Ba2FeF6 (I4/mmm)

This crystal was modelled from Ba2NiF6 (I4/mmm) by replacing Ni by Fe.

Structure relaxed by r2SCAN in the program VASP. Also run on that structure: the hybrid HSE06 (VASP). Relaxed separately: PBEsol (Quantum ESPRESSO).

Computing times, on virtual CPUs of a shared Intel Xeon server
Method | k-points | One run
r2SCAN (VASP) | 8×8×8 | not given
r2SCAN (GPAW) | 8×8×8 | 15 min on 6 CPUs
PBEsol (Quantum ESPRESSO) | 8×8×8 | not given
mBEEF (VASP) | 8×8×8 | not given
HSE06 (VASP) | 8×8×8 | not given
PBEsol+DMFT (w2dynamics) | 8×8×8 | not given
One run is the wall time to compute the 9-atom cell from scratch, at fixed geometry with those k-points, plus any analysis of its bands, orbitals and charges, which differs between methods. HSE06 (VASP) takes its exact exchange from every second k-point along each axis. DMFT's k-points and times are for primitive cells, which can have fewer atoms, and one run covers its bands and all the iterations of its loop.

A machine-learned potential finds that this structure, once disturbed, distorts and gains at least 17 meV per atom. The density of states is a broadened average over interpolated bands, and can be 20% or more from the value at the Fermi level itself. The spins were started parallel, and another order may lie lower.

data_Ba2FeF6
_symmetry_space_group_name_H-M 'I4/mmm'
_symmetry_Int_Tables_number 139
_cell_length_a 4.215
_cell_length_b 4.215
_cell_length_c 15.427
_cell_angle_alpha 90
_cell_angle_beta 90
_cell_angle_gamma 90
loop_
_atom_site_label
_atom_site_fract_x
_atom_site_fract_y
_atom_site_fract_z
F1 0 0.5 0
F2 0 0.5 0.25
F3 0 0 0.1252
Fe1 0 0 0
Ba1 0 0 0.3494

At 0 K, the machine-learned potential MACE-MPA-0 finds it unstable, with imaginary vibration in a supercell of 36 atoms (down to 97i cm⁻¹).

Property | r2SCAN | HSE06 | PBEsol
Band gap (eV) | 0.99 | 3.82 | 0.00
Formation energy (eV/atom) | −3.602 | n/a | −3.189
Spin moment per atom (μB) | 0.44 | 0.44 | 0.44
Volume per atom (Å³) | 15.23 | n/a | 15.08
Density of states at E_F (states/eV per atom) | n/a | n/a | 0.51

In r2SCAN the valence edge is mainly Fe d; the conduction edge is mainly Fe d. The machine-learned potential MACE-MPA-0 disagrees on the volume per atom, giving 16.56 Å³. The Bethe-Salpeter method HSE06+BSE in the program VASP has no result, as its attraction between an electron and a hole came out nearly as large as the gap, or larger. Dynamical mean-field theory (PBEsol+DMFT in w2dynamics; U = 7.2 eV and J = 0.82 eV on Fe d; a static U of 12 eV on F p) describes the paramagnet at 600 K. Such results depend on U and J, and a gap is typically 0.6 eV off. The paramagnet is an insulator, whose states are 96% Fe d just below the gap and 93% just above. It has a gap of about 5.5 eV and unscreened d moments of up to 3.9 μB.